Li4ZnP2 (R-3m)

Li4ZnP2 was derived from Li4HgP2 (R-3m; itself made from Na4HgP2 by substitution) by replacing Hg by Zn.

How was it computed?
Structure relaxed by r2SCAN in the program VASP. Relaxed separately: PBEsol (VASP) and the machine-learned potential MACE-MPA-0.

Computing times, on virtual CPUs of a shared Intel Xeon server
Method | k-points | One run
r2SCAN (VASP) | 10×10×10 | not given
r2SCAN (GPAW) | 10×10×10 | 7 min on 8 CPUs
PBEsol (VASP) | 10×10×10 | not given
MACE-MPA-0 | n/a | under 1 s on 1 CPU
One run is the wall time to compute the 7-atom cell from scratch, at fixed geometry with those k-points, plus any analysis of its bands, orbitals and charges, which differs between methods.

The formation energy's elemental references include orthorhombic P.

Where are the atoms?
The crystal is trigonal (R-3m). Its primitive cell in JSON:
{"lattice_angstrom": [[2.1756, 3.7682, 0.0], [4.3511, 0.0, 0.0], [-2.1756, -1.2561, -7.679]], "species": ["Li", "Li", "Li", "Li", "P", "P", "Zn"], "fractional": [[0.206, 0.206, 0.618], [0.4131, 0.4131, 0.2393], [0.794, 0.794, 0.382], [0.5869, 0.5869, 0.7607], [0.9049, 0.9049, 0.7147], [0.0951, 0.0951, 0.2853], [0.0, 0.0, 0.0]]}

What does the calculation predict?
Property | r2SCAN | PBEsol | MACE-MPA-0
Band gap (eV) | 1.11 | 0.73 | n/a
Formation energy (eV/atom) | −0.680 | −0.549 | −0.560
Volume per atom (Å³) | 17.99 | 17.67 | 18.10
Bulk modulus (GPa) | n/a | n/a | 36
Harmonic-mean electron mass (m_e) | 0.669 | 0.560 | n/a
Harmonic-mean hole mass (m_e) | 0.65 | 0.62 | n/a

In r2SCAN the gap is indirect; the valence edge is mainly P p; the conduction edge is mainly Zn p and P p.

What is known of its stability?
At 0 K, MACE-MPA-0 finds no imaginary vibration in a supercell of 28 atoms.